Triclinic In4AlSbAs4 from first principles

In4AlSbAs4 was modelled from In4AlP5 (I-4; itself made from InP by substitution) by replacing P by Sb, then replacing 80% of the Sb by As in an ordered pattern.

The geometry is from PBE (VASP, 450 eV cutoff). Values from the machine-learned potential PET-OMat-S follow a separate relaxation.

Computing times, on virtual CPUs of a shared server
Method | k-points | One run
PBE (VASP) | 5×5×5 | 3.6 min on 4 CPUs
PET-OMat-S | n/a | under 1 s on 1 CPU
One run is the wall time to compute the 10-atom cell from scratch, at fixed geometry with those k-points, plus any analysis of its bands, orbitals and charges, which differs between methods.

Property | Method and value
Formation energy (eV/atom) | PBE gives −0.247, PET-OMat-S gives −0.240
Volume per atom (Å³) | PBE gives 29.54, PET-OMat-S gives 29.55
Bulk modulus (GPa) | PET-OMat-S gives 48

It has no band gap in PBE.

At 0 K, PET-OMat-S finds no imaginary vibration in a supercell of 80 atoms. Its PBE energy of mixing from In4AlSb5 and In4AlAs5 in the I-4 structure is +9 meV/atom.

The crystal is triclinic (P1). Its primitive cell in POSCAR format:
In4AlSbAs4
1.0
-4.8899 4.889 3.0849
4.9007 -4.8911 3.1053
4.8737 4.8749 -3.0882
Al As Sb In
1 4 1 4
Direct
0.4896 0.4748 0.9954
0.4584 0.358 0.288
0.2516 0.7554 0.5042
0.0748 0.1676 0.7115
0.8247 0.5422 0.8986
0.6399 0.9254 0.0979
0.8993 0.7041 0.6019
0.7115 0.1121 0.7944
0.2769 0.8931 0.1992
0.1233 0.3173 0.4089

Al has 3 As at 2.50 and 1 Sb at 2.69 Å.